Relaxed structures: TaMo4

Films of TaMo4 with (0001) faces were cut to different thicknesses. Each has the bulk's composition, and bare surfaces. Indices refer to the conventional cell of the ordered crystal (R-3m). On the cubic axes of the simpler crystal in which Mo and Ta aren't told apart, (0001) is of the type {111}. The in-plane lattice was held at the bulk's, and all atoms relaxed.

TaMo4 (R-3m), relaxed in PBEsol (VASP):
{"group": "R-3m", "cell": {"a": 4.467, "c": 13.661}, "sites": [["Mo", "6c", 0, 0, 0.0986], ["Mo", "6c", 0, 0, 0.2979], ["Ta", "3b", 0, 0, 0.5]]}

The (0001) surface of TaMo4 (R-3m), 4.6 Å film, relaxed in PBEsol (VASP):
5
Lattice="4.4672 0 0 -2.2336 3.8687 0 0 0 16.5845" pbc="T T F"
Mo 2.234 1.29 6.761
Mo 0 0 7.441
Ta 0 2.579 8.292
Mo 2.234 1.29 9.143
Mo 0 0 9.824

The (0001) surface of TaMo4 (R-3m), 9.1 Å film, relaxed in PBEsol (VASP):
10
Lattice="4.4672 0 0 -2.2336 3.8687 0 0 0 21.1357" pbc="T T F"
Mo 2.234 1.29 6.76
Mo 0 0 7.423
Ta 0 2.579 8.176
Mo 2.234 1.29 9.226
Mo 0 0 10.037
Mo 0 2.579 11.099
Mo 2.234 1.29 11.91
Ta 0 0 12.96
Mo 0 2.579 13.712
Mo 2.234 1.29 14.375

The (0001) surface of TaMo4 (R-3m), 13.7 Å film, relaxed in PBEsol (VASP):
15
Lattice="4.4672 0 0 -2.2336 3.8687 0 0 0 25.6868" pbc="T T F"
Mo 2.234 1.29 6.758
Mo 0 0 7.422
Ta 0 2.579 8.187
Mo 2.234 1.29 9.22
Mo 0 0 10.059
Mo 0 2.579 11.054
Mo 2.234 1.29 11.924
Ta 0 0 12.843
Mo 0 2.579 13.763
Mo 2.234 1.29 14.633
Mo 0 0 15.628
Mo 0 2.579 16.467
Ta 2.234 1.29 17.499
Mo 0 0 18.265
Mo 0 2.579 18.929

The (0001) surface of TaMo4 (R-3m), 18.2 Å film, relaxed in PBEsol (VASP):
20
Lattice="4.4672 0 0 -2.2336 3.8687 0 0 0 30.2379" pbc="T T F"
Mo 2.234 1.29 6.739
Mo 0 0 7.419
Ta 0 2.579 8.177
Mo 2.234 1.29 9.205
Mo 0 0 10.053
Mo 0 2.579 11.048
Mo 2.234 1.29 11.912
Ta 0 0 12.841
Mo 0 2.579 13.767
Mo 2.234 1.29 14.632
Mo 0 0 15.606
Mo 0 2.579 16.471
Ta 2.234 1.29 17.397
Mo 0 0 18.326
Mo 0 2.579 19.189
Mo 2.234 1.29 20.185
Mo 0 0 21.032
Ta 0 2.579 22.061
Mo 2.234 1.29 22.819
Mo 0 0 23.499
